Computed properties of Ru2PdPtO8 (Immm)

This crystal was derived from RuPdO4 (Cmmm) by replacing 50% of the Pd by Pt in an ordered pattern.

Method
We optimised the atoms and lattice with plane-wave r2SCAN in our DFT code, keeping the symmetry. For comparison we relaxed it with the hybrid HSE06 (our DFT code), the machine-learned potential SevenNet-0 and MS0 (VASP).

Computing times, on virtual CPUs of a shared AMD EPYC server
Method | k-points | One run
r2SCAN (our DFT code) | 7×7×7 | 62 s on 1 CPU
r2SCAN+SOC (VASP) | 7×7×7 | not given
MS0 (VASP) | 7×7×7 | not given
r2SCAN+rVV10 (our DFT code) | 7×7×7 | 38 s on 1 CPU
HSE06 (our DFT code) | 7×7×7 | 41 s on 8 CPUs
HISS (our DFT code) | 7×7×7 | 41 s on 8 CPUs
SevenNet-0 | n/a | under 1 s on 1 CPU
PBEsol+DMFT (w2dynamics) | 8×8×8 | not given
One run is the wall time to compute the 12-atom cell from scratch, at fixed geometry with those k-points, plus any analysis of its bands, orbitals and charges, which differs between methods. DMFT's k-points and times are for primitive cells, which can have fewer atoms, and one run covers its bands and all the iterations of its loop.

HSE06 tends to make a metal's bands too wide and its moments too large, so a GGA is often nearer to measurement. MS0 is the first meta-GGA “made simple”. The density of states is a broadened average over interpolated bands, and can be 20% or more from the value at the Fermi level itself. A review of the runs doubts the density of states from HSE06 (our DFT code), as the run may have ended in a false, metastable or unconverged electronic or spin state.

Properties
Method | Formation energy (eV/atom) | Volume per atom (Å³) | Bulk modulus (GPa) | Density of states within 0.4 eV of E_F (states/eV per atom)
r2SCAN | −0.866 | 10.64 | n/a | 0.58
HSE06 | −0.655 | 10.41 | n/a | 0.26
SevenNet-0 | −0.754 | 11.05 | 235 | n/a
MS0 | −0.903 | 10.66 | n/a | 0.53

It has no band gap in r2SCAN, and the states at the Fermi level are mainly Ru d and O p. It has none in HSE06 either. Dynamical mean-field theory (PBEsol+DMFT in w2dynamics; U = 5.2 eV and J = 0.7 eV on Pd d; U = 4.8 eV and J = 0.62 eV on Ru d; a static U of 8 eV on O p) describes the paramagnet at 600 K. Such results depend on U and J, and some true Mott insulators stay metals. The paramagnet is a bad metal, in which d electrons of Ru scatter too strongly to form quasiparticles, so it has no mass enhancement. It has unscreened d moments of up to 1.5 μB.

Stability
At 0 K, r2SCAN finds it unstable, with imaginary vibration at the zone centre (down to 94i cm⁻¹).

Structure
data_Ru2PdPtO8
_symmetry_space_group_name_H-M 'Immm'
_symmetry_Int_Tables_number 71
_cell_length_a 6.29
_cell_length_b 6.356
_cell_length_c 6.385
_cell_angle_alpha 90
_cell_angle_beta 90
_cell_angle_gamma 90
loop_
_atom_site_label
_atom_site_fract_x
_atom_site_fract_y
_atom_site_fract_z
O1 0.2457 0.1999 0
O2 0 0.5 0.1879
O3 0 0 0.3104
Ru1 0.2483 0.5 0
Pt1 0 0 0
Pd1 0.5 0 0